Relaxed structures from a DFT study of interstitial W in SnO (P4/nmm)

They can include metastable forms and reference structures, such as a clean host or a free molecule. Learned potentials proposed many of the starting structures, and made any amorphous part.

A periodic cell (O24Sn24W, charge +4), relaxed in r2SCAN+rVV10:
49
Lattice="7.5891 -3.7946 4.7668 3.7946 7.5891 -4.7668 -3.7946 7.5891 4.7668" pbc="T T T"
Sn 2.842 6.688 -1.167
Sn 2.873 10.502 -1.206
Sn 6.574 6.553 -1.136
O 2.905 4.616 -0.415
O 0.921 10.429 -0.209
O 6.569 8.483 -0.063
O 8.626 2.912 -0.02
O 8.513 6.61 -0.049
O 2.861 8.626 -0.029
O 2.824 12.365 0.05
O 6.591 4.707 0.141
O 1.011 6.6 0.058
O 4.64 6.633 0.113
O 0.891 14.229 0.135
O 4.797 2.565 0.255
W 2.961 2.981 0.365
O 2.792 0.963 0.498
O 1.066 2.977 0.595
Sn 0.98 8.573 1.019
Sn 0.9 12.268 1.044
Sn 8.592 4.768 1.192
Sn 4.717 8.616 1.152
Sn 5.026 0.695 1.387
Sn 0.804 0.778 1.468
Sn 0.59 5.01 1.497
Sn 4.968 5.04 1.453
Sn -1.013 10.305 2.427
Sn 6.655 6.618 3.46
Sn 2.809 2.8 3.605
Sn 6.681 2.768 3.569
Sn 2.863 6.687 3.56
Sn 6.709 10.543 3.559
Sn 2.882 10.43 3.709
Sn 6.687 -0.934 3.754
Sn -0.991 6.769 3.815
O 6.667 8.541 4.488
O 6.672 4.66 4.603
O 4.806 6.618 4.606
O 4.697 2.803 4.678
O 2.869 4.766 4.654
O 0.982 2.904 4.754
O 0.983 6.676 4.785
O 2.997 8.499 4.841
O 6.744 -2.768 4.869
O 6.607 0.985 4.896
Sn 4.739 4.701 5.721
Sn 4.914 8.547 5.774
Sn 4.613 0.926 5.902
Sn 0.982 4.742 5.91

A periodic cell (O24Sn24W, charge +2), relaxed in r2SCAN+rVV10:
49
Lattice="7.5891 -3.7946 4.7668 3.7946 7.5891 -4.7668 -3.7946 7.5891 4.7668" pbc="T T T"
Sn 2.852 6.707 -1.181
Sn 2.871 10.51 -1.233
Sn 6.586 6.579 -1.123
O 2.947 4.532 -0.668
O 0.942 10.453 -0.187
O 8.535 2.868 0
O 6.567 8.501 -0.049
O 2.872 8.627 -0.048
O 0.909 14.268 0.031
O 10.397 4.711 0.073
O 6.598 4.753 0.116
O 1.073 6.612 0.081
O 4.626 6.605 0.1
O 4.844 2.691 0.399
O 0.815 2.754 0.452
W 2.827 3.114 0.464
O 2.827 1.049 0.618
Sn 1.003 8.573 1.039
Sn 0.908 12.306 1.019
Sn 4.717 8.591 1.149
Sn 8.544 4.75 1.193
Sn 0.772 0.777 1.398
Sn 4.93 0.785 1.417
Sn 4.917 4.902 1.425
Sn 0.757 4.893 1.463
Sn -1.003 10.287 2.544
Sn 6.656 6.614 3.47
Sn 6.621 10.516 3.542
Sn 2.777 2.811 3.574
Sn 6.736 2.767 3.576
Sn 2.826 6.724 3.579
Sn -0.944 6.813 3.747
Sn 6.735 -0.974 3.762
Sn 2.773 10.413 3.773
O 6.655 8.561 4.527
O 4.689 2.813 4.611
O 6.686 4.662 4.648
O 2.827 4.763 4.619
O 4.785 6.617 4.601
O 0.962 2.895 4.75
O 4.736 -0.947 4.76
O -0.961 4.8 4.751
O 0.958 6.709 4.826
O 6.675 0.994 4.85
O 2.946 8.486 4.875
Sn 4.712 4.706 5.714
Sn 4.878 8.529 5.816
Sn 4.688 0.957 5.874
Sn 0.947 4.757 5.897

A periodic cell (O24Sn24W, charge +2, atomic moments summing to 1.6 μB), relaxed in r2SCAN+rVV10:
49
Lattice="7.5891 -3.7946 4.7668 3.7946 7.5891 -4.7668 -3.7946 7.5891 4.7668" pbc="T T T"
Sn 2.841 6.677 -1.183
Sn 2.875 10.51 -1.228
Sn 6.568 6.562 -1.111
O 2.91 4.52 -0.719
O 0.954 10.461 -0.197
O 2.866 8.629 -0.063
O 8.533 2.906 -0.02
O 8.527 6.639 -0.01
O 6.544 8.479 -0.034
O 0.919 14.276 0.026
O 10.429 4.733 0.093
O 6.578 4.757 0.139
O 1.075 6.6 0.088
O 4.596 6.589 0.108
O 4.841 2.694 0.412
W 2.851 3.009 0.381
O 0.885 2.801 0.479
O 2.851 0.969 0.552
Sn 1.007 8.59 1.034
Sn 0.928 12.319 1.015
Sn 8.539 4.762 1.2
Sn 4.692 8.583 1.153
Sn 0.776 0.757 1.418
Sn 4.973 0.752 1.402
Sn 4.875 4.904 1.444
Sn 0.741 4.937 1.473
Sn -0.958 10.406 2.487
Sn 6.647 6.626 3.478
Sn 6.63 10.527 3.541
Sn 2.779 2.804 3.59
Sn 6.71 2.775 3.595
Sn 2.843 6.696 3.573
Sn 6.721 -0.963 3.777
Sn -0.942 6.815 3.762
Sn 2.784 10.443 3.751
O 6.646 8.585 4.531
O 4.688 2.796 4.636
O 2.83 4.751 4.641
O 4.774 6.619 4.618
O 6.693 4.664 4.66
O 0.958 2.888 4.761
O -0.941 4.798 4.753
O 0.98 6.688 4.814
O 2.927 8.498 4.821
O 6.663 0.989 4.893
Sn 4.715 4.702 5.741
Sn 4.853 8.554 5.793
Sn 4.657 0.947 5.894
Sn 0.96 4.75 5.904

A periodic cell (O24Sn24W), relaxed in r2SCAN+rVV10:
49
Lattice="7.5891 -3.7946 4.7668 3.7946 7.5891 -4.7668 -3.7946 7.5891 4.7668" pbc="T T T"
Sn 2.847 6.542 -1.187
Sn 2.893 10.528 -1.203
Sn 6.565 6.516 -1.088
O 2.667 4.397 -0.645
O 4.551 2.592 -0.358
O 6.542 8.477 -0.068
O 2.91 8.588 -0.109
O 1.042 10.484 -0.095
O 8.55 2.896 -0.018
O 8.521 6.623 0.041
O 10.4 4.699 0.068
O 4.585 6.504 0.109
O 1.088 6.616 0.095
O 6.539 4.647 0.19
O 0.826 2.703 0.622
W 2.812 3.033 0.677
O 2.806 0.98 0.875
Sn 4.702 8.542 1.127
Sn 1.087 8.581 1.058
Sn 0.973 12.35 1.096
Sn 8.53 4.721 1.2
Sn 0.725 0.693 1.439
Sn 4.94 0.868 1.371
Sn 4.828 4.877 1.588
Sn 0.802 4.995 1.555
Sn -0.754 10.239 2.747
Sn 6.668 6.631 3.516
Sn 2.793 2.839 3.586
Sn 6.712 2.811 3.627
Sn 2.861 6.741 3.558
Sn 2.823 10.471 3.638
Sn 6.634 10.474 3.559
Sn -0.921 6.84 3.658
Sn 6.781 -0.958 3.829
O 4.67 2.809 4.646
O 2.819 4.779 4.604
O 6.712 4.71 4.742
O -0.892 4.847 4.745
O -2.867 6.688 4.743
O 4.773 6.667 4.695
O 6.667 8.578 4.655
O 0.969 2.894 4.791
O 0.989 6.779 4.791
O 2.916 8.608 4.769
O 6.693 0.993 4.909
Sn 4.708 4.737 5.817
Sn 4.69 0.958 5.916
Sn 0.973 4.822 5.892
Sn 4.846 8.574 5.86

A periodic cell (O24Sn24W, atomic moments summing to 1.6 μB), relaxed in r2SCAN+rVV10:
49
Lattice="7.5891 -3.7946 4.7668 3.7946 7.5891 -4.7668 -3.7946 7.5891 4.7668" pbc="T T T"
Sn 2.849 6.52 -1.178
Sn 2.879 10.537 -1.201
Sn 6.55 6.524 -1.074
O 2.74 4.434 -0.658
O 4.599 2.507 -0.325
O 6.526 8.489 -0.062
O 2.902 8.591 -0.094
O 1.028 10.485 -0.103
O 8.582 2.907 0.013
O 10.404 4.744 0.049
O 8.498 6.636 0.02
O 0.867 14.269 0.041
O 4.587 6.513 0.134
O 1.096 6.588 0.093
O 6.542 4.647 0.188
O 0.791 2.774 0.564
W 2.85 3.009 0.696
O 2.789 0.868 0.778
Sn 1.076 8.563 1.062
Sn 4.686 8.556 1.131
Sn 0.956 12.334 1.084
Sn 8.541 4.744 1.206
Sn 4.969 0.899 1.313
Sn 0.716 0.776 1.455
Sn 0.811 4.953 1.548
Sn 4.805 4.876 1.556
Sn -0.786 10.316 2.779
Sn 6.657 6.616 3.502
Sn 2.768 2.83 3.568
Sn 6.718 2.808 3.621
Sn 2.873 6.714 3.557
Sn 6.636 10.485 3.574
Sn 2.848 10.477 3.651
Sn 6.806 -0.929 3.805
Sn -0.938 6.914 3.796
O 4.66 2.799 4.614
O 2.821 4.749 4.603
O 6.655 8.55 4.639
O 6.718 4.694 4.735
O 4.77 6.628 4.695
O 2.977 8.598 4.749
O 0.951 2.906 4.785
O -0.912 4.886 4.785
O 1.046 6.759 4.82
O 6.667 1.013 4.887
Sn 4.703 4.703 5.804
Sn 4.681 0.951 5.898
Sn 0.978 4.807 5.905
Sn 4.854 8.554 5.86

A periodic cell (O24Sn24W, charge -2), relaxed in r2SCAN+rVV10:
49
Lattice="7.5891 -3.7946 4.7668 3.7946 7.5891 -4.7668 -3.7946 7.5891 4.7668" pbc="T T T"
Sn 2.842 6.527 -1.117
Sn 6.618 6.54 -1.107
Sn 2.909 10.475 -1.142
O 4.491 2.841 -0.718
O 2.493 4.671 -0.089
O 1.047 10.482 -0.066
O 8.591 2.905 -0.024
O 8.598 6.575 0.045
O 0.917 6.769 -0.045
O 6.623 8.423 0.013
O 2.915 8.549 -0.023
O 0.911 14.143 -0.05
O 6.602 4.627 0.116
O 10.494 4.676 0.07
O 4.665 6.497 0.097
O 2.695 0.755 0.471
O 0.891 2.767 0.742
W 3.047 2.827 0.728
Sn 0.957 8.61 1.088
Sn 0.949 12.323 1.144
Sn 8.586 4.715 1.182
Sn 4.741 8.482 1.159
Sn 0.829 0.733 1.441
Sn 0.901 4.893 1.357
Sn 4.995 0.876 1.519
Sn 4.905 4.781 1.541
Sn -0.982 10.415 2.785
Sn 2.787 2.791 3.528
Sn 6.597 6.671 3.494
Sn 6.671 2.854 3.577
Sn 2.796 6.746 3.571
Sn 6.667 10.434 3.579
Sn 2.807 10.491 3.567
Sn -0.936 6.806 3.742
Sn 6.865 -0.954 3.773
O 4.665 2.805 4.628
O 2.825 4.761 4.594
O 6.591 4.781 4.694
O 4.671 6.725 4.717
O 6.616 8.571 4.725
O 6.69 0.994 4.833
O 1.023 2.835 4.808
O -0.818 4.803 4.772
O 1.027 6.764 4.837
O 2.813 8.742 4.802
Sn 4.672 4.732 5.795
Sn 4.743 0.926 5.923
Sn 1.015 4.801 5.907
Sn 4.771 8.62 5.882

A periodic cell (O24Sn24W, charge -2, atomic moments summing to 1.5 μB), relaxed in r2SCAN+rVV10:
49
Lattice="7.5891 -3.7946 4.7668 3.7946 7.5891 -4.7668 -3.7946 7.5891 4.7668" pbc="T T T"
Sn 2.902 10.444 -1.158
Sn 2.83 6.462 -1.061
Sn 6.621 6.517 -1.129
O 4.538 3.111 -0.769
O 1.053 10.439 -0.07
O 8.624 2.909 -0.018
O 8.582 6.583 0.012
O 0.858 6.736 0.016
O 6.623 8.444 -0.028
O 2.926 8.488 -0.049
O 0.855 14.162 0.003
O 4.734 6.485 0.068
O 6.646 4.626 0.157
O 2.579 4.808 0.269
O 2.67 0.725 0.557
W 3.103 2.791 0.614
O 1.01 2.778 0.731
Sn 4.739 8.461 1.145
Sn 0.971 8.593 1.132
Sn 8.6 4.723 1.191
Sn 0.944 12.299 1.151
Sn 0.747 0.727 1.446
Sn 0.809 4.895 1.412
Sn 5 0.897 1.477
Sn 4.904 4.779 1.493
Sn -0.954 10.34 2.685
Sn 6.6 6.656 3.521
Sn 2.787 6.795 3.539
Sn 2.84 10.521 3.535
Sn 2.808 2.772 3.564
Sn 6.674 2.858 3.585
Sn 6.653 10.422 3.575
Sn 6.812 -0.937 3.708
Sn -0.974 6.825 3.766
O 2.826 4.737 4.538
O 4.681 2.784 4.656
O 6.565 4.774 4.688
O 4.646 6.719 4.711
O 6.617 8.537 4.706
O 2.803 8.756 4.747
O 6.696 -2.867 4.812
O 6.692 0.958 4.84
O 1.004 2.827 4.809
O -0.844 4.808 4.76
O 1.022 6.766 4.812
Sn 4.657 4.737 5.785
Sn 4.728 0.905 5.923
Sn 1.011 4.808 5.872
Sn 4.773 8.602 5.9

A periodic cell (O24Sn24W, charge -4), relaxed in r2SCAN+rVV10:
49
Lattice="7.5891 -3.7946 4.7668 3.7946 7.5891 -4.7668 -3.7946 7.5891 4.7668" pbc="T T T"
Sn 2.84 6.41 -1.304
Sn 2.903 10.587 -1.246
Sn 6.537 6.572 -1.086
O 2.702 4.339 -0.845
O 2.899 8.655 -0.249
O 4.688 2.526 -0.121
O 1.093 10.566 -0.076
O 0.8 14.197 -0.07
O 10.326 4.701 -0.028
O 1.178 6.622 0.049
O 4.52 6.556 0.027
O 8.469 2.946 0.093
O 6.502 8.486 0.059
O 6.594 4.808 0.159
O 0.806 2.628 0.407
O 2.781 0.664 0.588
W 2.805 3.119 0.903
Sn 1.176 8.616 1.063
Sn 4.606 8.571 1.112
Sn 0.958 12.366 1.142
Sn 8.534 4.818 1.199
Sn 0.799 0.786 1.403
Sn 4.746 0.998 1.419
Sn 4.631 4.995 1.646
Sn 0.982 5.093 1.605
Sn -0.726 10.182 2.896
Sn 2.774 2.769 3.534
Sn 6.601 6.575 3.531
Sn 2.87 6.659 3.526
Sn 6.751 2.8 3.635
Sn 6.548 10.419 3.607
Sn -0.919 6.834 3.693
Sn 2.813 10.501 3.663
Sn 6.83 -0.92 3.783
O 3.123 8.533 4.465
O 4.713 2.769 4.65
O 2.826 4.68 4.652
O 4.777 -0.844 4.791
O 0.921 2.925 4.831
O 6.762 4.681 4.817
O -0.881 4.931 4.808
O 4.759 6.52 4.786
O 1.102 6.757 4.779
O 6.535 8.531 4.765
O 6.751 1.022 4.922
Sn 4.706 4.669 5.899
Sn 1.003 4.863 5.907
Sn 4.71 8.518 5.885
Sn 4.771 0.984 5.958

A periodic cell (O24Sn24W, charge -3, atomic moments summing to 0.9 μB), relaxed in r2SCAN+rVV10:
49
Lattice="7.5891 -3.7946 4.7668 3.7946 7.5891 -4.7668 -3.7946 7.5891 4.7668" pbc="T T T"
Sn 2.886 10.454 -1.152
Sn 2.814 6.468 -1.088
Sn 6.611 6.511 -1.139
O 4.545 3.013 -0.763
O 2.951 8.499 -0.092
O 10.493 4.721 0.047
O 8.587 6.588 0.022
O 0.868 6.758 -0.01
O 6.614 8.439 -0.025
O 1.065 10.431 -0.034
O 0.866 14.174 0.005
O 6.639 4.627 0.143
O 4.719 6.485 0.054
O 2.558 4.822 0.228
O 2.706 0.712 0.568
W 3.091 2.812 0.614
O 0.976 2.778 0.719
Sn 4.728 8.46 1.131
Sn 8.587 4.721 1.182
Sn 0.995 8.584 1.194
Sn 0.931 12.286 1.186
Sn 0.771 0.719 1.448
Sn 0.827 4.925 1.409
Sn 4.966 0.878 1.481
Sn 4.877 4.8 1.514
Sn -0.944 10.308 2.679
Sn 2.797 2.789 3.548
Sn 6.602 6.641 3.523
Sn 2.805 6.801 3.529
Sn 2.838 10.499 3.538
Sn 6.671 2.862 3.574
Sn 6.661 10.425 3.571
Sn 6.846 -0.937 3.742
Sn -0.978 6.835 3.741
O 2.829 4.746 4.56
O 4.659 2.784 4.651
O -0.843 4.811 4.748
O 6.561 4.756 4.685
O 4.675 6.723 4.722
O 6.629 8.554 4.694
O 4.826 10.51 4.723
O 1.002 2.842 4.805
O 1.02 6.762 4.783
O 2.809 8.741 4.771
O 6.685 0.976 4.859
Sn 4.66 4.733 5.804
Sn 4.713 0.911 5.934
Sn 1.001 4.816 5.871
Sn 4.8 8.607 5.934

A periodic cell (O24Sn24W, charge -1, atomic moments summing to 0.9 μB), relaxed in r2SCAN+rVV10:
49
Lattice="7.5891 -3.7946 4.7668 3.7946 7.5891 -4.7668 -3.7946 7.5891 4.7668" pbc="T T T"
Sn 2.908 10.471 -1.155
Sn 2.833 6.525 -1.078
Sn 6.615 6.523 -1.107
O 4.507 2.951 -0.752
O 1.029 10.481 -0.095
O 8.597 2.906 -0.006
O 2.48 4.676 -0.025
O 8.59 6.571 0.028
O 0.884 6.763 0.012
O 6.627 8.437 -0.02
O 2.887 8.547 -0.002
O 0.9 14.167 -0.012
O 6.605 4.619 0.139
O 10.491 4.687 0.097
O 4.673 6.49 0.111
O 2.714 0.743 0.529
W 3.079 2.792 0.651
O 0.968 2.745 0.751
Sn 0.937 8.631 1.072
Sn 0.95 12.318 1.129
Sn 8.585 4.722 1.205
Sn 4.74 8.487 1.16
Sn 0.855 4.896 1.357
Sn 0.783 0.702 1.46
Sn 5.008 0.876 1.523
Sn 4.921 4.76 1.507
Sn -0.983 10.424 2.708
Sn 6.592 6.696 3.494
Sn 2.817 2.773 3.565
Sn 6.677 2.854 3.579
Sn 2.785 6.772 3.561
Sn 6.661 10.44 3.59
Sn 2.833 10.498 3.554
Sn 6.841 -0.966 3.766
Sn -0.935 6.797 3.77
O 2.847 4.746 4.546
O 4.698 2.793 4.651
O 6.581 4.797 4.666
O 4.65 6.732 4.698
O 6.617 8.57 4.722
O 6.708 0.966 4.845
O 1.022 2.831 4.794
O -0.828 4.801 4.78
O 1.038 6.753 4.841
O 2.798 8.753 4.793
Sn 4.679 4.743 5.768
Sn 4.738 0.906 5.925
Sn 1.032 4.79 5.895
Sn 4.754 8.615 5.873

A periodic cell (O24Sn24W, charge +1, atomic moments summing to 0.7 μB), relaxed in r2SCAN+rVV10:
49
Lattice="7.5891 -3.7946 4.7668 3.7946 7.5891 -4.7668 -3.7946 7.5891 4.7668" pbc="T T T"
Sn 2.856 6.691 -1.179
Sn 2.872 10.508 -1.236
Sn 6.573 6.578 -1.112
O 2.984 4.517 -0.747
O 0.962 10.462 -0.174
O 8.504 2.874 0.008
O 8.533 6.645 0.003
O 6.562 8.5 -0.027
O 2.875 8.629 -0.05
O 10.382 4.692 0.087
O 6.589 4.764 0.109
O 1.086 6.619 0.081
O 4.616 6.598 0.106
O 4.866 2.708 0.428
W 2.813 3.107 0.443
O 0.81 2.733 0.457
O 2.849 1.05 0.608
Sn 0.934 12.326 1.031
Sn 1.01 8.587 1.05
Sn 8.523 4.754 1.204
Sn 4.709 8.576 1.157
Sn 0.783 0.756 1.391
Sn 4.929 0.782 1.413
Sn 4.872 4.851 1.446
Sn 0.795 4.909 1.465
Sn -0.985 10.328 2.541
Sn 6.656 6.627 3.478
Sn 2.77 2.81 3.575
Sn 6.741 2.778 3.578
Sn 2.829 6.713 3.568
Sn 6.602 10.504 3.553
Sn -0.929 6.816 3.707
Sn 6.732 -0.985 3.77
Sn 2.759 10.428 3.77
O 4.69 2.812 4.602
O 2.814 4.761 4.62
O 4.77 6.614 4.607
O 6.642 8.586 4.571
O 6.695 4.666 4.667
O -0.937 4.798 4.723
O 6.687 0.988 4.843
O 0.961 2.887 4.76
O -2.865 6.697 4.758
O 0.958 6.711 4.817
O 2.92 8.479 4.843
Sn 4.706 4.703 5.729
Sn 4.845 8.524 5.832
Sn 4.705 0.962 5.872
Sn 0.938 4.761 5.889

A periodic cell (O24Sn24W, charge +1, atomic moments summing to 2.2 μB), relaxed in r2SCAN+rVV10:
49
Lattice="7.5891 -3.7946 4.7668 3.7946 7.5891 -4.7668 -3.7946 7.5891 4.7668" pbc="T T T"
Sn 2.837 6.655 -1.238
Sn 2.857 10.516 -1.232
Sn 6.582 6.587 -1.123
O 2.907 4.548 -0.708
O 0.968 10.471 -0.156
O 2.867 8.619 -0.108
O 8.502 2.9 -0.022
O 1.078 6.581 0.041
O 8.529 6.649 0.011
O 6.54 8.501 -0.019
O 10.408 4.726 0.102
O 6.569 4.769 0.116
O 4.595 6.599 0.086
O 4.846 2.683 0.434
W 2.863 3.032 0.391
O 0.899 2.764 0.468
O 2.867 0.976 0.578
Sn 1.027 8.566 1.061
Sn 4.671 8.577 1.136
Sn 0.936 12.338 1.052
Sn 8.522 4.752 1.199
Sn 0.788 0.744 1.411
Sn 4.969 0.732 1.402
Sn 4.869 4.933 1.443
Sn 0.768 4.959 1.46
Sn -0.957 10.395 2.522
Sn 6.656 6.624 3.504
Sn 6.612 10.52 3.543
Sn 2.772 2.812 3.588
Sn 6.713 2.782 3.577
Sn 2.86 6.68 3.563
Sn -0.938 6.837 3.733
Sn 6.739 -0.968 3.778
Sn 2.755 10.434 3.756
O 4.688 2.794 4.602
O 4.783 6.597 4.633
O 6.64 8.59 4.569
O 2.821 4.741 4.652
O 6.703 4.661 4.682
O -0.945 4.818 4.729
O 0.935 2.894 4.756
O -2.884 6.704 4.758
O 0.984 6.685 4.799
O 2.931 8.474 4.811
O 6.674 0.983 4.883
Sn 4.724 4.685 5.791
Sn 4.849 8.54 5.834
Sn 4.671 0.966 5.894
Sn 0.946 4.757 5.89

A periodic cell (O24Sn24W, charge +3, atomic moments summing to 0.9 μB), relaxed in r2SCAN+rVV10:
49
Lattice="7.5891 -3.7946 4.7668 3.7946 7.5891 -4.7668 -3.7946 7.5891 4.7668" pbc="T T T"
Sn 2.881 10.465 -1.186
Sn 6.637 6.619 -1.148
Sn 2.897 6.59 -1.037
O 0.979 10.437 -0.159
O 1 6.567 0.041
O 8.532 6.646 0.007
O 2.874 8.56 -0.017
O 2.838 12.364 0.038
O 6.646 4.729 0.059
O 4.773 6.655 0.117
O 0.894 14.236 0.094
W 2.851 2.815 0.167
O 4.819 2.709 0.346
O 2.966 4.703 0.267
O 2.719 0.965 0.415
O 0.878 2.94 0.442
Sn 0.967 8.531 1.014
Sn 0.92 12.295 1.058
Sn 8.564 4.742 1.158
Sn 4.756 8.613 1.166
Sn 0.696 0.75 1.433
Sn 5.072 0.768 1.416
Sn 0.668 4.92 1.426
Sn 4.989 4.941 1.386
Sn -0.972 10.331 2.333
Sn 6.706 6.654 3.459
Sn 6.687 10.513 3.52
Sn 6.705 2.77 3.555
Sn 2.789 2.859 3.595
Sn 2.823 6.674 3.562
Sn 2.82 10.424 3.703
Sn 6.712 -0.921 3.761
Sn -0.971 6.689 3.765
O 6.682 8.569 4.516
O 4.702 2.863 4.63
O 6.701 4.653 4.564
O 4.789 6.609 4.552
O 2.813 0.962 4.697
O 2.825 4.796 4.715
O 4.796 10.46 4.711
O 6.673 -2.826 4.811
O 0.958 2.899 4.79
O 0.944 6.709 4.826
O 2.948 8.486 4.844
O 6.589 1.014 4.879
Sn 4.764 4.728 5.696
Sn 4.89 8.547 5.757
Sn 4.645 0.987 5.902
Sn 0.968 4.759 5.951

A periodic cell (O24Sn24W, charge +4), relaxed in r2SCAN+rVV10:
49
Lattice="7.5891 -3.7946 4.7668 3.7946 7.5891 -4.7668 -3.7946 7.5891 4.7668" pbc="T T T"
Sn 2.878 10.425 -1.213
Sn 6.608 6.589 -1.133
Sn 2.872 6.608 -1.044
O 0.97 10.42 -0.178
O 10.456 4.721 0.033
O 8.522 6.609 -0.011
O 2.85 8.535 -0.011
O 6.607 8.507 -0.035
O 2.847 12.314 0.003
O 0.957 14.234 0.049
W 2.861 2.82 0.096
O 6.635 4.722 0.066
O 0.962 6.601 0.058
O 4.734 6.626 0.111
O 4.753 2.791 0.335
O 2.845 0.963 0.445
O 0.95 2.834 0.398
O 2.865 4.678 0.351
Sn 0.942 8.55 1.026
Sn 0.939 12.286 1.03
Sn 8.558 4.719 1.159
Sn 4.754 8.589 1.171
Sn 0.724 0.733 1.395
Sn 4.992 0.724 1.404
Sn 0.701 4.911 1.396
Sn 4.984 4.935 1.406
Sn -1.001 10.361 2.25
Sn 6.691 6.649 3.446
Sn 6.692 10.495 3.515
Sn 2.806 2.814 3.61
Sn 6.688 2.758 3.554
Sn 2.792 6.663 3.561
Sn 6.646 -0.968 3.717
Sn -0.937 6.623 3.724
Sn 2.84 10.437 3.672
O 4.742 6.643 4.542
O 6.695 8.575 4.528
O 6.674 4.67 4.557
O 4.731 2.818 4.671
O 2.839 4.761 4.707
O 4.771 10.439 4.681
O 6.63 0.942 4.832
O 0.953 2.859 4.776
O 0.939 6.638 4.847
O 2.871 8.508 4.809
Sn 4.754 4.714 5.697
Sn 4.837 8.542 5.727
Sn 4.675 0.942 5.898
Sn 0.967 4.699 5.941

A periodic cell (O24Sn24W, charge +4), relaxed in r2SCAN+rVV10:
49
Lattice="7.5891 -3.7946 4.7668 3.7946 7.5891 -4.7668 -3.7946 7.5891 4.7668" pbc="T T T"
Sn 2.846 7.84 -1.676
Sn 2.832 2.799 -1.18
Sn 2.888 10.615 -1.068
Sn 6.461 6.603 -1.004
O 2.817 4.86 -0.506
O 8.49 6.61 -0.073
O 0.966 10.411 0.002
O 1.05 2.819 0.101
O 4.652 2.832 0.086
O 6.6 4.669 0.137
O 6.559 8.471 0.129
O 2.832 12.364 0.068
O 0.909 6.793 0.24
O 4.667 10.397 0.153
O 4.675 6.551 0.535
W 2.712 6.223 0.637
O 2.845 8.274 0.74
Sn 8.574 4.721 0.941
Sn 1.011 0.869 0.988
Sn 4.738 0.87 1.133
Sn 0.859 12.36 1.152
Sn 0.746 8.742 1.376
Sn 0.693 4.381 1.511
Sn 4.993 4.442 1.487
Sn 4.848 8.646 1.479
Sn 6.652 10.408 3.504
Sn 6.653 -0.92 3.562
Sn -0.942 6.586 3.563
Sn 2.84 6.585 3.65
Sn 6.61 6.585 3.613
Sn 2.773 10.409 3.602
Sn 2.785 2.737 3.697
Sn 6.652 2.803 3.788
O 6.685 -2.827 4.636
O 2.822 4.689 4.719
O -2.863 6.599 4.675
O 0.988 6.593 4.702
O 4.677 6.612 4.723
O -0.936 8.419 4.73
O 2.816 8.52 4.697
O 6.62 8.485 4.673
O 4.746 10.454 4.654
O 4.705 2.741 4.802
O 6.59 4.742 4.838
O 6.684 0.904 4.899
Sn 4.682 4.718 5.934
Sn 4.75 8.553 5.864
Sn 4.716 0.875 5.96
Sn 0.964 4.771 5.968

A periodic cell (O24Sn24W, charge +3, atomic moments summing to 0.8 μB), relaxed in r2SCAN+rVV10:
49
Lattice="7.5891 -3.7946 4.7668 3.7946 7.5891 -4.7668 -3.7946 7.5891 4.7668" pbc="T T T"
Sn 6.581 6.641 -1.136
Sn 2.854 6.693 -1.092
Sn 2.823 10.527 -1.141
Sn 2.793 2.873 -1.035
O 0.865 10.554 -0.084
O 8.513 6.624 -0.005
O 0.947 6.664 -0.001
O 2.815 8.673 0.025
O 4.724 2.887 0.111
O 8.476 3.011 0.084
O 2.868 4.806 0.119
O 6.551 4.819 0.109
O 4.725 6.727 0.113
O 2.881 12.387 0.122
O 2.802 0.952 0.163
O 0.93 2.918 0.159
O 10.415 4.799 0.154
O 0.874 14.221 0.165
Sn 0.852 8.626 1.043
Sn 4.747 8.676 1.128
Sn 4.783 1.003 1.228
Sn 0.908 4.828 1.223
Sn 4.711 4.815 1.199
Sn 0.9 12.334 1.249
Sn 0.901 0.993 1.314
Sn 8.483 4.824 1.263
Sn 2.602 6.98 3.335
Sn 6.807 7.008 3.326
Sn 2.728 2.758 3.354
Sn 6.773 2.7 3.464
Sn 6.691 -0.949 3.674
Sn 2.801 10.543 3.681
Sn 6.526 10.541 3.829
Sn -0.99 6.686 3.876
O 4.706 3.147 4.16
O 2.811 4.84 4.265
W 4.796 5.222 4.264
O 6.677 4.667 4.514
O 2.889 1.007 4.698
O 0.981 2.909 4.673
O 0.963 6.751 4.704
O 6.477 8.6 4.736
O 6.567 0.99 4.816
O 2.911 8.603 4.755
O 4.676 6.561 5.44
Sn 1.118 4.8 5.804
Sn 4.659 0.765 5.932
Sn 4.722 8.651 6.036
Sn 4.723 3.558 6.526

A periodic cell (O24Sn24W, charge +3, atomic moments summing to 0.9 μB), relaxed in r2SCAN+rVV10:
49
Lattice="7.5891 -3.7946 4.7668 3.7946 7.5891 -4.7668 -3.7946 7.5891 4.7668" pbc="T T T"
Sn 2.843 6.624 -1.301
Sn 2.847 2.751 -1.187
Sn 6.668 6.598 -1.22
Sn 2.874 10.457 -1.247
O 2.827 4.675 -0.177
O 0.883 6.641 -0.196
O 4.755 6.606 -0.204
O 2.859 8.543 -0.214
O 0.913 2.785 -0.055
O 0.958 10.424 -0.084
O 6.635 4.705 -0.004
O 10.396 4.676 -0.004
O 8.533 6.607 0.01
O 6.646 8.505 0.001
O 0.924 14.158 0.011
O 2.835 0.916 0.083
O 4.705 2.827 0.077
O 8.52 2.804 0.123
O 4.719 10.379 0.057
O 2.867 12.266 0.051
Sn 0.918 4.712 0.971
Sn 4.728 4.771 1.031
Sn 4.731 8.44 1.025
Sn 0.996 8.521 0.995
Sn 0.886 0.91 1.169
Sn 8.52 4.76 1.181
Sn 0.961 12.276 1.179
Sn 4.519 1.145 1.423
Sn 8.7 1.106 1.426
Sn 2.785 6.589 2.3
Sn 6.592 -1.02 3.621
Sn 6.554 2.862 3.578
Sn -0.945 6.589 3.741
Sn 6.62 6.633 3.677
Sn 2.841 10.331 3.748
Sn 6.594 10.349 3.665
Sn 2.845 2.876 3.757
O 6.606 0.926 4.685
O 6.607 4.734 4.815
O 4.75 2.817 4.867
W 2.805 6.588 4.891
O 6.601 8.479 4.869
O 4.682 6.583 5.145
O 2.828 4.627 5.196
O 0.935 6.576 5.175
O 2.813 8.548 5.161
Sn 4.747 0.876 5.927
Sn 0.739 4.46 6.184
Sn 4.931 4.506 6.18
